Relaxed structures: NbN

In NbN, every Nb atom was replaced by V or Ta. Each began in the structure of NbN, and the atoms and the lattice relaxed within its symmetry.

VN (Fm-3m), held on the lattice of NbN, spin-polarized, relaxed in PBEsol (VASP):
{"group": "Fm-3m", "cell": {"a": 4.378}, "sites": [["N", "4a", 0, 0, 0], ["V", "4b", 0, 0, 0.5]]}
